Computed properties of In5PAs2Sb2 (I-4m2)

The starting structure is that of InAs (F-43m), with 2/5 of the As replaced by Sb and 1/5 of the As replaced by P in one ordered arrangement.

How was it computed?
VASP relaxed the cell in r2SCAN, with PBE PAW potentials (P, As, In_d, Sb), a 450 eV cutoff, Gaussian smearing of 0.02 eV. That geometry also served for the hybrid HSE06 (VASP). A copy was also relaxed with PBEsol (Quantum ESPRESSO).

Computing times, on virtual CPUs of a shared Intel Xeon server
Method | k-points | One run
r2SCAN (VASP) | 5×5×5 | not given
PBEsol (Quantum ESPRESSO) | 5×5×5 | 2.7 min on 8 CPUs
TM (VASP) | 5×5×5 | not given
HSE06 (VASP) | 3×3×3 | not given
One run is the wall time to compute the 10-atom cell from scratch, at fixed geometry with those k-points, plus any analysis of its bands, orbitals and charges, which differs between methods.

Spin-orbit coupling is left out of the properties listed below, though the crystal holds Sb. The formation energy's elemental references include orthorhombic P.

Where are the atoms?
The crystal is tetragonal (I-4m2). Its primitive cell in fractional coordinates:
a, b, c = 4.433, 4.433, 15.83 Å; α, β, γ = 98.05°, 81.95°, 90°
P 0 0 0
As 0.5921 0.4079 0.8158
As 0.4079 0.5921 0.1842
In 0.0444 0.4556 0.9112
In 0.4556 0.0444 0.0888
In 0.86 0.64 0.2799
In 0.25 0.25 0.5
In 0.64 0.86 0.7201
Sb 0.805 0.195 0.3901
Sb 0.195 0.805 0.6099

What does the calculation predict?
Band gap (eV): r2SCAN gives 0.00, HSE06 gives 0.29, PBEsol gives 0.00
Formation energy (eV/atom): r2SCAN gives −0.295, PBEsol gives −0.119
Volume per atom (Å³): r2SCAN gives 30.49, PBEsol gives 30.01

It has no band gap in r2SCAN.

What is known of its stability?
At 0 K, PBEsol in the program VASP finds no imaginary vibration at the zone centre.